Relaxed structures: Mg2NiO3

One point defect at a time was put into Mg2NiO3: O vacancy (next to 3 Mg and 3 Ni); Mg vacancy. The perfect cell has 54 atoms. Its lattice was held, and the atoms relaxed.

Mg2NiO3 (P-3m1), spin-polarized, relaxed in r2SCAN (our DFT code):
{"group": "P-3m1", "cell": {"a": 2.974, "c": 7.21}, "sites": [["Mg", "2d", "1/3", "2/3", 0.3316], ["Ni", "1a", 0, 0, 0], ["O", "1b", 0, 0, 0.5], ["O", "2d", "1/3", "2/3", 0.8326]]}

Mg2NiO3 (P-3m1), spin-polarized, relaxed in BEEF-vdW (VASP):
{"group": "P-3m1", "cell": {"a": 3.021, "c": 7.303}, "sites": [["Mg", "2d", "1/3", "2/3", 0.3314], ["Ni", "1a", 0, 0, 0], ["O", "1b", 0, 0, 0.5], ["O", "2d", "1/3", "2/3", 0.8313]]}

A neutral O vacancy (next to 3 Mg and 3 Ni) in Mg2NiO3 (P-3m1), 54-atom cell, spin-polarized, relaxed in r2SCAN (our DFT code):
{"group": "R3m", "cell": {"a": 8.922, "c": 21.631}, "sites": [["Mg", "3a", 0, 0, 0.3338], ["Mg", "3a", 0, 0, 0.6673], ["Mg", "3a", 0, 0, 0.9999], ["Mg", "9b", 0.1009, 0.5505, 0.5564], ["Mg", "9b", 0.1107, 0.5553, 0.2209], ["Mg", "9b", 0.111, 0.5555, 0.888], ["Mg", "18c", 0.0005, 0.3359, 0.0016], ["Ni", "9b", 0.2082, 0.1041, 0.7806], ["Ni", "9b", 0.2213, 0.1106, 0.4438], ["Ni", "9b", 0.2221, 0.4442, 0.7773], ["O", "3a", 0, 0, 0.1667], ["O", "3a", 0, 0, 0.5003], ["O", "9b", 0.1093, 0.2186, 0.3879], ["O", "9b", 0.1109, 0.2217, 0.0548], ["O", "9b", 0.1111, 0.2221, 0.7219], ["O", "9b", 0.2195, 0.1097, 0.9427], ["O", "9b", 0.2213, 0.1107, 0.2776], ["O", "9b", 0.2221, 0.4442, 0.2775], ["O", "18c", 0.0008, 0.332, 0.8335]]}

A neutral O vacancy (next to 3 Mg and 3 Ni) in Mg2NiO3 (P-3m1), 54-atom cell, spin-polarized, relaxed in PBEsol (our DFT code):
{"group": "R3m", "cell": {"a": 8.943, "c": 21.476}, "sites": [["Mg", "3a", 0, 0, 0.0006], ["Mg", "3a", 0, 0, 0.3341], ["Mg", "3a", 0, 0, 0.6676], ["Mg", "9b", 0.1024, 0.5512, 0.5556], ["Mg", "9b", 0.1107, 0.5553, 0.2204], ["Mg", "9b", 0.1108, 0.5554, 0.8873], ["Mg", "18c", 0.0008, 0.3361, 0.0022], ["Ni", "9b", 0.2059, 0.103, 0.7811], ["Ni", "9b", 0.2213, 0.1107, 0.4438], ["Ni", "9b", 0.2222, 0.4443, 0.7772], ["O", "3a", 0, 0, 0.1657], ["O", "3a", 0, 0, 0.4995], ["O", "9b", 0.1091, 0.2181, 0.3885], ["O", "9b", 0.1104, 0.2207, 0.7234], ["O", "9b", 0.1109, 0.2217, 0.0556], ["O", "9b", 0.2199, 0.1099, 0.943], ["O", "9b", 0.2217, 0.1108, 0.2773], ["O", "9b", 0.2222, 0.4443, 0.2775], ["O", "18c", 0.0001, 0.331, 0.8323]]}

A neutral O vacancy (next to 3 Mg and 3 Ni) in Mg2NiO3 (P-3m1), 54-atom cell, spin-polarized, relaxed in BEEF-vdW (VASP):
{"group": "R3m", "cell": {"a": 9.062, "c": 21.909}, "sites": [["Mg", "3a", 0, 0, 0.0004], ["Mg", "3a", 0, 0, 0.3339], ["Mg", "3a", 0, 0, 0.6667], ["Mg", "9b", 0.1004, 0.5502, 0.2234], ["Mg", "9b", 0.1106, 0.5553, 0.8875], ["Mg", "9b", 0.1109, 0.5555, 0.5546], ["Mg", "18c", 0.0007, 0.3364, 0.6685], ["Ni", "9b", 0.2061, 0.1031, 0.4478], ["Ni", "9b", 0.2209, 0.1105, 0.1103], ["Ni", "9b", 0.2221, 0.4443, 0.4439], ["O", "3a", 0, 0, 0.1674], ["O", "3a", 0, 0, 0.8337], ["O", "9b", 0.1087, 0.2175, 0.0538], ["O", "9b", 0.1109, 0.2217, 0.7209], ["O", "9b", 0.1109, 0.2217, 0.3883], ["O", "9b", 0.2192, 0.1096, 0.6093], ["O", "9b", 0.2214, 0.1107, 0.9441], ["O", "9b", 0.2221, 0.4442, 0.9442], ["O", "18c", 0.0008, 0.3313, 0.5006]]}

A neutral O vacancy (next to 3 Mg and 3 Ni) in Mg2NiO3 (P-3m1), 54-atom cell, spin-polarized, relaxed in r2SCAN+rVV10 (our DFT code):
{"group": "R3m", "cell": {"a": 8.901, "c": 21.577}, "sites": [["Mg", "3a", 0, 0, 0.3339], ["Mg", "3a", 0, 0, 0.6673], ["Mg", "3a", 0, 0, 0], ["Mg", "9b", 0.1013, 0.5507, 0.5563], ["Mg", "9b", 0.1108, 0.5554, 0.2209], ["Mg", "9b", 0.111, 0.5555, 0.888], ["Mg", "18c", 0.0005, 0.3358, 0.0016], ["Ni", "9b", 0.208, 0.104, 0.7807], ["Ni", "9b", 0.2213, 0.1107, 0.4438], ["Ni", "9b", 0.2221, 0.4442, 0.7773], ["O", "3a", 0, 0, 0.1667], ["O", "3a", 0, 0, 0.5002], ["O", "9b", 0.1094, 0.2189, 0.388], ["O", "9b", 0.1109, 0.2217, 0.0548], ["O", "9b", 0.111, 0.2221, 0.7219], ["O", "9b", 0.2195, 0.1098, 0.9428], ["O", "9b", 0.2213, 0.1107, 0.2776], ["O", "9b", 0.2221, 0.4442, 0.2775], ["O", "18c", 0.0008, 0.332, 0.8334]]}

A neutral Mg vacancy in Mg2NiO3 (P-3m1), 54-atom cell, spin-polarized, relaxed in r2SCAN (our DFT code):
{"group": "R3m", "cell": {"a": 8.922, "c": 21.631}, "sites": [["Mg", "3a", 0, 0, 0.3335], ["Mg", "3a", 0, 0, 0.6667], ["Mg", "9b", 0.1075, 0.2149, 0.892], ["Mg", "9b", 0.1096, 0.5548, 0.2219], ["Mg", "9b", 0.1106, 0.5553, 0.8885], ["Mg", "18c", 0.008, 0.3389, 0.6662], ["Ni", "9b", 0.2198, 0.1099, 0.11], ["Ni", "9b", 0.2221, 0.4442, 0.1111], ["Ni", "9b", 0.2221, 0.1111, 0.7778], ["O", "3a", 0, 0, 0.1668], ["O", "3a", 0, 0, 0.4931], ["O", "3a", 0, 0, 0.8334], ["O", "9b", 0.0901, 0.5451, 0.7285], ["O", "9b", 0.1101, 0.2201, 0.39], ["O", "9b", 0.1104, 0.5552, 0.3887], ["O", "9b", 0.2162, 0.4323, 0.6082], ["O", "9b", 0.2212, 0.1106, 0.6102], ["O", "9b", 0.222, 0.444, 0.9446], ["O", "18c", 0.0032, 0.335, 0.1656]]}

A neutral Mg vacancy in Mg2NiO3 (P-3m1), 54-atom cell, spin-polarized, relaxed in PBEsol (our DFT code):
{"group": "R3m", "cell": {"a": 8.943, "c": 21.476}, "sites": [["Mg", "3a", 0, 0, 0.3342], ["Mg", "3a", 0, 0, 0.6672], ["Mg", "9b", 0.1075, 0.2151, 0.8914], ["Mg", "9b", 0.1101, 0.555, 0.2212], ["Mg", "9b", 0.1107, 0.5553, 0.8881], ["Mg", "18c", 0.0082, 0.339, 0.6667], ["Ni", "9b", 0.2191, 0.1095, 0.1096], ["Ni", "9b", 0.222, 0.4439, 0.1113], ["Ni", "9b", 0.2222, 0.4444, 0.4445], ["O", "3a", 0, 0, 0.1662], ["O", "3a", 0, 0, 0.4924], ["O", "3a", 0, 0, 0.8323], ["O", "9b", 0.0919, 0.546, 0.7297], ["O", "9b", 0.1104, 0.5552, 0.3896], ["O", "9b", 0.1106, 0.2211, 0.3906], ["O", "9b", 0.2162, 0.4323, 0.6081], ["O", "9b", 0.2213, 0.1107, 0.6103], ["O", "9b", 0.222, 0.444, 0.9448], ["O", "18c", 0.0023, 0.3343, 0.1647]]}

A neutral Mg vacancy in Mg2NiO3 (P-3m1), 54-atom cell, spin-polarized, relaxed in BEEF-vdW (VASP):
{"group": "R3m", "cell": {"a": 9.062, "c": 21.909}, "sites": [["Mg", "3a", 0, 0, 0.0003], ["Mg", "3a", 0, 0, 0.3334], ["Mg", "9b", 0.1073, 0.2147, 0.5588], ["Mg", "9b", 0.1098, 0.5549, 0.8884], ["Mg", "9b", 0.1106, 0.5553, 0.5552], ["Mg", "18c", 0.0082, 0.3389, 0.3329], ["Ni", "9b", 0.2195, 0.1097, 0.7765], ["Ni", "9b", 0.222, 0.4441, 0.7778], ["Ni", "9b", 0.2222, 0.1111, 0.4445], ["O", "3a", 0, 0, 0.1604], ["O", "3a", 0, 0, 0.5005], ["O", "3a", 0, 0, 0.834], ["O", "9b", 0.0902, 0.5451, 0.3951], ["O", "9b", 0.1104, 0.2208, 0.056], ["O", "9b", 0.1104, 0.5552, 0.0549], ["O", "9b", 0.2159, 0.4318, 0.2748], ["O", "9b", 0.2213, 0.1106, 0.2768], ["O", "9b", 0.2219, 0.4438, 0.6114], ["O", "18c", 0.0027, 0.3346, 0.8326]]}

A neutral Mg vacancy in Mg2NiO3 (P-3m1), 54-atom cell, spin-polarized, relaxed in r2SCAN+rVV10 (our DFT code):
{"group": "R3m", "cell": {"a": 8.901, "c": 21.577}, "sites": [["Mg", "3a", 0, 0, 0.3334], ["Mg", "3a", 0, 0, 0.6668], ["Mg", "9b", 0.1075, 0.215, 0.892], ["Mg", "9b", 0.1097, 0.5548, 0.2219], ["Mg", "9b", 0.1107, 0.5553, 0.8885], ["Mg", "18c", 0.008, 0.3389, 0.6662], ["Ni", "9b", 0.2197, 0.1098, 0.1099], ["Ni", "9b", 0.2221, 0.4441, 0.1111], ["Ni", "9b", 0.2221, 0.111, 0.7778], ["O", "3a", 0, 0, 0.1667], ["O", "3a", 0, 0, 0.4932], ["O", "3a", 0, 0, 0.8333], ["O", "9b", 0.0905, 0.5452, 0.7284], ["O", "9b", 0.1101, 0.2202, 0.39], ["O", "9b", 0.1105, 0.5553, 0.3888], ["O", "9b", 0.2163, 0.4326, 0.6083], ["O", "9b", 0.2213, 0.1106, 0.6103], ["O", "9b", 0.2221, 0.4441, 0.9446], ["O", "18c", 0.0031, 0.3349, 0.1656]]}
